Nb3W2 (C2/m)

Nb3W2 was modelled from V3W2 (C2/m) by replacing V by Nb.

Method
r2SCAN: meta-GGA DFT, gave the structure
HSE06: hybrid DFT, relaxed for itself
PBEsol: plane-wave DFT, relaxed for itself

Computing times, on virtual CPUs of a shared AMD EPYC server
Method | k-points | One run
r2SCAN | 8×8×6 | 2.4 min on 1 CPU
PBEsol | 8×8×6 | 84 s on 1 CPU
r2SCAN (second run) | 8×8×6 | 83 s on 4 CPUs
HSE06 | 8×8×6 | 70 s on 12 CPUs
One run is the wall time to compute the 10-atom cell from scratch, at fixed geometry with those k-points, plus any analysis of its bands, orbitals and charges, which differs between methods.

HSE06 tends to make a metal's bands too wide and its moments too large, so a GGA is often nearer to measurement. The density of states is a broadened average over interpolated bands, and can be 20% or more from the value at the Fermi level itself.

Structure
The crystal is monoclinic (C2/m). Its primitive cell in JSON:
{"lattice_angstrom": [[6.6938, -2.2778, 0.0267], [6.6938, 2.2778, 0.0267], [-0.8561, 0.0, 5.571]], "species": ["Nb", "Nb", "Nb", "Nb", "Nb", "Nb", "W", "W", "W", "W"], "fractional": [[0.1011, 0.1011, 0.4501], [0.8989, 0.8989, 0.5499], [0.0977, 0.0977, 0.9481], [0.9023, 0.9023, 0.0519], [0.2993, 0.2993, 0.8472], [0.7007, 0.7007, 0.1528], [0.3015, 0.3015, 0.3505], [0.6985, 0.6985, 0.6495], [0.4976, 0.4976, 0.2512], [0.5024, 0.5024, 0.7488]]}

Properties
Formation energy (eV/atom): r2SCAN gives −0.039, HSE06 gives −0.039, PBEsol gives −0.051
Volume per atom (Å³): r2SCAN gives 17.00, HSE06 gives 16.86, PBEsol gives 16.62
Bulk modulus (GPa): r2SCAN gives 226, PBEsol gives 234
Density of states at E_F (states/eV per atom): r2SCAN gives 0.77, HSE06 gives 0.62, PBEsol gives 0.74
Shear modulus (GPa): r2SCAN gives 49, PBEsol gives 63

It has no band gap in r2SCAN, and the states at the Fermi level are mainly Nb d and W d. It has none in HSE06 either.

Stability
At 0 K, PBEsol finds no imaginary vibration at the zone centre.